Relaxed structures: Mn4CoCu7Al4

In Mn4CoCu7Al4, every Cu atom was replaced by Ni, Rh or Ir. Each began in the structure of Mn4CoCu7Al4, and the atoms and the lattice relaxed within its symmetry.

Mn4CoRh7Al4 (P-43m), held on the lattice of Mn4CoCu7Al4, spin-polarized, relaxed in PBEsol (VASP):
{"group": "P-43m", "cell": {"a": 5.816}, "sites": [["Al", "4e", 0.2479, 0.2479, 0.2479], ["Co", "1a", 0, 0, 0], ["Mn", "4e", 0.2448, 0.2448, 0.7552], ["Rh", "1b", 0.5, 0.5, 0.5], ["Rh", "3c", 0, 0.5, 0.5], ["Rh", "3d", 0, 0, 0.5]]}
